Relaxed structures: Ga4Al4As3Sb5

One point defect at a time was put into Ga4Al4As3Sb5: As-on-Al antisite (site 1 of 4); Ga vacancy (site 2 of 4). The perfect cell has 32 atoms. Its lattice was held, and the atoms relaxed.

A neutral As-on-Al antisite (site 1 of 4) in Ga4Al4As3Sb5 (P1), 32-atom cell, relaxed in PBE:
32
Lattice="-0.0001 -8.5334 0.0001 1.8774 -4.2666 -7.1355 12.6409 2.1335 7.1181" pbc="T T T"
Sb 4.076 -10.568 -5.348
Sb 4.077 -6.5 -5.347
As 4.529 -4.267 -3.781
Al 4.596 -8.534 -3.715
Sb 7.228 -4.266 -3.158
Sb 7.19 -8.532 -3.118
Ga 0.658 -8.533 -2.485
Ga 0.651 -4.266 -2.459
As 3.093 -8.533 -1.758
As 3.054 -4.266 -1.639
Ga 7.644 -8.535 -0.501
Ga 3.658 -6.425 -0.475
Ga 7.604 -4.265 -0.516
Ga 3.658 -2.107 -0.474
As 10.086 -8.536 0.139
As 10.062 -4.264 0.129
Sb 6.264 -6.407 0.296
Sb 6.263 -2.125 0.3
Ga 14.086 -8.529 1.233
Ga 14.09 -4.271 1.232
Al 10.603 -6.396 1.431
Al 10.621 -2.137 1.436
As 13.028 -6.397 2.128
As 13.054 -2.136 2.143
Al 6.437 -6.374 2.923
Al 6.446 -2.158 2.927
Sb 9.011 -6.403 3.609
Sb 9.023 -2.132 3.613
Al 9.492 -4.27 5.127
Al 9.487 0.003 5.129
Sb 12.108 -4.273 5.692
Sb 12.105 0.007 5.693

A neutral Ga vacancy (site 2 of 4) in Ga4Al4As3Sb5 (P1), 32-atom cell, relaxed in PBE:
31
Lattice="-0.0001 -8.5334 0.0001 1.8774 -4.2666 -7.1355 12.6409 2.1335 7.1181" pbc="T T T"
Sb 3.752 -6.403 -5.702
Sb 4.03 -10.665 -5.399
Al 4.484 -8.457 -3.987
Al 4.456 -4.344 -3.984
Sb 7.122 -8.49 -3.243
Sb 7.082 -4.312 -3.207
Ga 0.687 -8.564 -2.484
Ga 0.675 -4.237 -2.49
As 3.157 -8.504 -1.887
As 3.14 -4.295 -1.88
Al 11.486 -4.259 -1.709
Ga 7.608 -8.515 -0.589
Ga 7.617 -4.284 -0.554
Ga 3.687 -2.132 -0.574
Ga 3.649 -6.399 -0.529
As 10.032 -8.531 0.169
Sb 6.256 -6.405 0.32
As 10.022 -4.272 0.298
Sb 6.286 -2.127 0.284
Ga 13.995 -8.53 1.327
Al 10.65 -2.078 1.54
Al 10.627 -6.458 1.556
As 13.074 -2.178 2.136
As 13.054 -6.36 2.151
Al 6.54 -2.106 2.949
Al 6.448 -6.426 2.984
Sb 9.034 -6.464 3.758
Sb 9.096 -2.067 3.756
Al 9.515 -4.27 5.201
Sb 12.129 -4.268 5.754
Sb 12.349 0.005 6.074
